Relaxed structures: BaNaP6

Shear strain was applied to BaNaP6 between [001] and [010]. The strain is the decrease of the right angle between them, in hundredths of a radian. Indices refer to the conventional cell of the ordered crystal (Cm). Only the atoms relaxed in the strained cells.

BaNaP6 (Cm), relaxed in r2SCAN (VASP):
{"group": "Cm", "cell": {"a": 9.476, "b": 7.076, "c": 6.067, "beta": 113.45}, "sites": [["Ba", "2a", 0.1582, 0.5, 0.8704], ["Na", "2a", 0.3434, 0, 0.1588], ["P", "2a", 0.0145, 0, 0.3208], ["P", "2a", 0.4857, 0.5, 0.6698], ["P", "4b", 0.1472, 0.2534, 0.3295], ["P", "4b", 0.3519, 0.2461, 0.6606]]}

BaNaP6 (Cm), relaxed in PBE (VASP):
{"group": "Cm", "cell": {"a": 9.527, "b": 7.079, "c": 6.089, "beta": 113.35}, "sites": [["Ba", "2a", 0.1583, 0.5, 0.8679], ["Na", "2a", 0.3461, 0, 0.1679], ["P", "2a", 0.0124, 0, 0.3169], ["P", "2a", 0.4862, 0.5, 0.6696], ["P", "4b", 0.147, 0.2551, 0.3281], ["P", "4b", 0.3515, 0.2446, 0.6608]]}

BaNaP6 (Cm), +1.12% shear strain between [001] and [010], relaxed in r2SCAN (VASP):
8
Lattice="1.858 -3.5262 4.3504 1.8973 3.5473 4.3505 -6.0745 -0.0343 -0.0117" pbc="T T T"
P -1.953 -0.022 0.12
Ba 0.497 0.019 2.972
P -2.758 -1.76 3.061
P -2.737 1.73 3.061
P 0.347 -1.741 5.622
P 0.398 1.741 5.649
Na -2.647 -0.015 5.705
P -0.423 -0.005 8.567

BaNaP6 (Cm), +1.12% shear strain between [001] and [010], relaxed in PBE (VASP):
8
Lattice="1.8614 -3.5282 4.3761 1.9008 3.5493 4.3761 -6.0944 -0.0343 -0.0079" pbc="T T T"
P -1.964 -0.025 0.118
Ba 0.481 0.017 2.99
P -2.777 -1.748 3.087
P -2.759 1.719 3.082
P 0.347 -1.734 5.661
Na -2.604 -0.003 5.713
P 0.396 1.728 5.688
P -0.448 -0.007 8.638

BaNaP6 (Cm), +2.25% shear strain between [001] and [010], relaxed in r2SCAN (VASP):
8
Lattice="1.8382 -3.5155 4.3504 1.9171 3.558 4.3505 -6.0745 -0.0689 -0.0117" pbc="T T T"
P -1.952 -0.045 0.121
Ba 0.498 0.038 2.973
P -2.768 -1.776 3.062
P -2.727 1.716 3.059
P 0.322 -1.743 5.609
Na -2.649 -0.023 5.701
P 0.423 1.739 5.663
P -0.423 -0.012 8.568

BaNaP6 (Cm), +2.25% shear strain between [001] and [010], relaxed in PBE (VASP):
8
Lattice="1.8416 -3.5175 4.3761 1.9207 3.56 4.3762 -6.0944 -0.069 -0.0079" pbc="T T T"
P -1.964 -0.05 0.119
Ba 0.481 0.037 2.991
P -2.786 -1.764 3.09
P -2.75 1.704 3.077
P 0.322 -1.738 5.646
Na -2.605 -0.006 5.712
P 0.421 1.726 5.703
P -0.448 -0.015 8.639

BaNaP6 (Cm), +3.38% shear strain between [001] and [010], relaxed in r2SCAN (VASP) (doubtful):
8
Lattice="1.8184 -3.5049 4.3503 1.9369 3.5686 4.3506 -6.0745 -0.1036 -0.0117" pbc="T T T"
P -1.96 -0.077 0.128
Ba 0.497 0.061 2.976
P -2.782 -1.794 3.075
P -2.724 1.7 3.056
P 0.291 -1.75 5.596
Na -2.612 -0.009 5.665
P 0.444 1.734 5.687
P -0.43 -0.025 8.574

BaNaP6 (Cm), +3.38% shear strain between [001] and [010], relaxed in PBE (VASP):
8
Lattice="1.8217 -3.5068 4.376 1.9406 3.5706 4.3762 -6.0944 -0.1036 -0.0079" pbc="T T T"
P -1.965 -0.075 0.12
Ba 0.482 0.055 2.991
P -2.796 -1.779 3.092
P -2.741 1.69 3.074
P 0.297 -1.741 5.632
Na -2.605 -0.01 5.711
P 0.446 1.723 5.717
P -0.448 -0.023 8.639
